Orthorhombic MgLi2SiSe4 from first principles

This crystal was modelled from MgCu2SiSe4 (Pmn21) by replacing Cu by Li.

How was it computed?
The geometry is from r2SCAN (500 eV cutoff) under symmetry constraints. Values from the hybrid HSE06, PBEsol and the machine-learned potential PET-MAD-S 1.6 follow a separate relaxation.

Computing times, on virtual CPUs of a shared AMD EPYC server
Method | k-points | One run
r2SCAN | 4×4×4 | 2.6 min on 1 CPU
PBEsol | 4×4×4 | 79 s on 1 CPU
DD-r2SCANH | 2×2×2 | 70 s on 2 CPUs
HSE06 | 3×3×3 | 1.7 min on 2 CPUs
PET-MAD-S 1.6 | n/a | under 1 s on 1 CPU
One run is the wall time to compute the 16-atom cell from scratch, at fixed geometry with those k-points, plus any analysis of its bands, orbitals and charges, which differs between methods. One run of DD-r2SCANH leaves out the run for its permittivity. Semilocal runs correct the energies, forces and stresses of HSE06 for a coarse k-mesh, and a single run's time leaves them out.

The HSE06 k-mesh is coarse, which can put its gap about 0.05 eV off.

Where are the atoms?
data_MgLi2SiSe4
_symmetry_space_group_name_H-M 'Pmn21'
_symmetry_Int_Tables_number 31
_cell_length_a 7.968
_cell_length_b 7.172
_cell_length_c 6.614
_cell_angle_alpha 90
_cell_angle_beta 90
_cell_angle_gamma 90
loop_
_atom_site_label
_atom_site_fract_x
_atom_site_fract_y
_atom_site_fract_z
Mg1 0 0.6442 0.5115
Si1 0 0.3276 0.0063
Li1 0.2555 0.1715 0.5064
Se1 0 0.627 0.1187
Se2 0 0.3159 0.6622
Se3 0.2311 0.1712 0.1211

Li has 4 Se at 2.51 to 2.57 Å; Mg has 4 Se at 2.56 to 2.62 Å; Si has 4 Se at 2.27 to 2.29 Å.

What is known of its stability?
At 0 K, r2SCAN finds no imaginary vibration at the zone centre.

What does the calculation predict?
Property | r2SCAN | HSE06 | PBEsol | PET-MAD-S 1.6
Band gap (eV) | 3.00 | 3.49 | 2.41 | n/a
Formation energy (eV/atom) | −1.140 | −1.110 | −0.963 | −1.143
Volume per atom (Å³) | 23.62 | 23.63 | 23.25 | 23.62
Mean static permittivity | 6.9 | n/a | 7.4 | n/a
Bulk modulus (GPa) | n/a | 36 | 36 | 35
Harmonic-mean electron mass (m_e) | n/a | 0.269 | 0.250 | n/a
Long-wavelength refractive index | 2.11 | n/a | 2.24 | n/a
Shear modulus (GPa) | n/a | 16 | 13 | 14

In r2SCAN the gap is direct; the valence edge is mainly Se p.